MnNi7O12 (Im-3)

The starting structure is that of Mn7CdO12 (Im-3), with Mn replaced by Ni, and Cd replaced by Mn.

VASP relaxed the atoms and the lattice in PBE+U, with PBE PAW potentials (O, Mn_pv, Ni_pv), a 520 eV cutoff, Gaussian smearing of 0.05 eV, U = 3.9 eV on Mn d, U = 6.2 eV on Ni d and 5×5×5 k-points along the computed cell's own vectors. r2SCAN was run once at that geometry, with no U, from the same starting spins. The spins are collinear and spin–orbit coupling is left out, so no moment has an orbital part. An atom's moment is the part within a sphere round it, so the atoms' moments needn't add up to the cell's. In a test, such moments on V to Ni lay typically 0.2 to 0.4 μB from measured ordered moments. In a test, a search of spin orders like the one below ended with antiparallel spins for three in four known antiferromagnets, and with parallel ones for seven in eight ferromagnets.

Computing times, on virtual CPUs of a shared Intel Xeon server
Method | k-points | Work | Runs | Total CPU time
PBE+U (VASP) | 5×5×5 | 1 cell of 20 atoms, relaxed | 8 | 9.1 h
r2SCAN (VASP) | 5×5×5 | 1 cell of 20 atoms, fixed geometry | 1 | 41 min
A total includes any relaxation, mostly from another method's geometry, and further runs for band edges, spin states, other properties or references, whose cells and meshes can differ.

A machine-learned potential finds that the relaxed structure, once disturbed, distorts and gains about 39 meV per atom or more. In a metal, r2SCAN tends to overstate moments. The PBE+U formation energy is against the pure elements, each relaxed by the same method but with no U on Mn or Ni. It includes the fitted corrections of Wang et al. (2021) that the Materials Project uses: −0.687 eV for each O, −1.668 eV for each Mn and −2.541 eV for each Ni. In a test on known compounds, such values lay typically 0.05 eV per atom from measured enthalpies, and over 0.18 in one case of ten. It doesn't show whether the crystal is stable against other compounds.

Property | Method and value
Net spin moment of the 20-atom cell | PBE+U gives 11.00 μB, r2SCAN gives 11.00 μB
Formation energy | PBE+U gives −0.945 eV/atom
Volume | PBE+U gives 9.57 Å³ per atom

In PBE+U the state given has parallel spins, and no gap or one of under 0.1 eV. Its spins started with sizes of 5 μB on Mn and 3 μB on Ni. The crystal was first relaxed from a start with parallel spins, and two other patterns of signs were then tried at that geometry. The first state is the one given. The nearest other had antiparallel spins that don't cancel, with a net moment of 4.84 μB for this cell, and lay 47 meV per atom of Mn or Ni above it. An order that wasn't tried may lie lower. The relaxation kept the symmetry of the atoms and their starting spins. Any distortions of under 0.02 Å were then averaged out. r2SCAN reached another spin state than PBE+U did.

The crystal is cubic, Im-3 (No. 204), with a = 7.261 Å. These and the sites are of the conventional cell, and the computed one has 20 atoms.

Element | Site | Position | Spin moment in PBE+U (μB) | Spin moment in r2SCAN (μB)
O | 24g | 0, 0.1742, 0.3084 | −0.23 | 0.00
Mn | 2a | 0, 0, 0 | 4.64 | 4.60
Ni | 6b | 0, 0, 1/2 | 1.31 | 0.97
Ni | 8c | 1/4, 1/4, 1/4 | 1.32 | 0.81